Computed properties of LuCuAuIn (F-43m)

LuCuAuIn was modelled from LuAu2In (Fm-3m) by replacing 50% of the Au by Cu in an ordered pattern.

We optimised the atoms and lattice with plane-wave PBEsol in VASP, keeping the symmetry. For comparison we relaxed it with the machine-learned potential PET-OMat-S.

Computing times, on virtual CPUs of a shared server
Method | k-points | One run
PBEsol (VASP) | 9×9×9 | not given
r2SCAN (GPAW) | 9×9×9 | 2 min on 2 CPUs
PET-OMat-S | n/a | under 1 s on 1 CPU
One run is the wall time to compute the 4-atom cell from scratch, at fixed geometry with those k-points, plus any analysis of its bands, orbitals and charges, which differs between methods.

The plasma energy is the unscreened one, from the bands' slopes on the Fermi surface, which was sampled on a fine grid of its own, and not on the k-mesh. It is not the plasmon's energy, which is shifted by transitions between bands. Among metals that have been measured, Drude fits to optical data mostly come within 10% of such values for simple and noble metals. They are up to about 40% lower for transition metals and their compounds, and lower still for strongly correlated ones. Spin-orbit coupling can matter with Au: in tests on metals with 5d elements, it lowered the plasma energy by 5% typically and 17% at most. The product ρλ of resistivity and mean free path follows from the Fermi surface alone, which was sampled on a fine grid of its own, and not on the k-mesh. It assumes one mean free path λ for all electrons, and gives neither ρ nor λ by itself. The smaller it is, the less resistivity a thin film's or wire's surfaces add. As a guide to real films it is rough: among metals that have been measured, fits to resistivity against thickness match it for some, and are larger for most, at times tenfold. Spin-orbit coupling can matter with Au: in tests on W and Pt, it raised ρλ by 10 to 25%.

The crystal is cubic (F-43m). Its primitive cell in JSON:
{"lattice_angstrom": [[0.0, 3.3258, 3.3258], [3.3258, 0.0, 3.3258], [3.3258, 3.3258, 0.0]], "species": ["In", "Lu", "Cu", "Au"], "fractional": [[0.0, 0.0, 0.0], [0.5, 0.5, 0.5], [0.75, 0.75, 0.75], [0.25, 0.25, 0.25]]}

Property | PBEsol | PET-OMat-S
Formation energy (eV/atom) | −0.494 | −0.481
Volume per atom (Å³) | 18.39 | 19.12
Drude plasma energy (mean over directions), in eV | 5.53 | n/a
Resistivity times mean free path, ρλ (mean over directions), in 10⁻¹⁶ Ω m² | 12.9 | n/a

It has no band gap in PBEsol.

At 0 K, PBEsol finds no imaginary vibration at the zone centre. Its PBEsol energy of mixing from LuAu2In and LuCu2In in the Fm-3m structure is +11 meV/atom.